Relaxed structures: SiO2

One point defect at a time was put into SiO2: O vacancy; Si vacancy. The perfect cell has 24 atoms. Its lattice was held, and the atoms relaxed.

A neutral O vacancy in SiO2 (P42/mnm), 24-atom cell, relaxed in LDA (VASP):
{"group": "Imm2", "cell": {"a": 5.887, "b": 10.692, "c": 5.887}, "sites": [["O", "2a", 0, 0, 0.1943], ["O", "2a", 0, 0, 0.8059], ["O", "2b", 0, 0.5, 0.2006], ["O", "4d", 0, 0.2486, 0.8041], ["O", "4d", 0, 0.2527, 0.1935], ["O", "8e", 0.194, 0.3757, 0.5073], ["O", "8e", 0.1948, 0.1239, 0.4962], ["Si", "2a", 0, 0, 0.4994], ["Si", "2b", 0, 0.5, 0.5002], ["Si", "4d", 0, 0.1258, 0.002], ["Si", "4d", 0, 0.2498, 0.4984], ["Si", "4d", 0, 0.3808, 0.992]]}

A neutral Si vacancy in SiO2 (P42/mnm), 24-atom cell, spin-polarized, relaxed in LDA (VASP):
{"group": "Immm", "cell": {"a": 5.887, "b": 5.887, "c": 10.692}, "sites": [["O", "4e", 0.1955, 0, 0], ["O", "4f", 0.187, 0, 0.5], ["O", "8l", 0, 0.2913, 0.1344], ["O", "8l", 0, 0.3062, 0.3747], ["O", "8m", 0.1971, 0, 0.2522], ["Si", "2b", 0, 0.5, 0.5], ["Si", "4i", 0, 0, 0.1244], ["Si", "4i", 0, 0, 0.3755], ["Si", "4j", 0, 0.5, 0.2424]]}
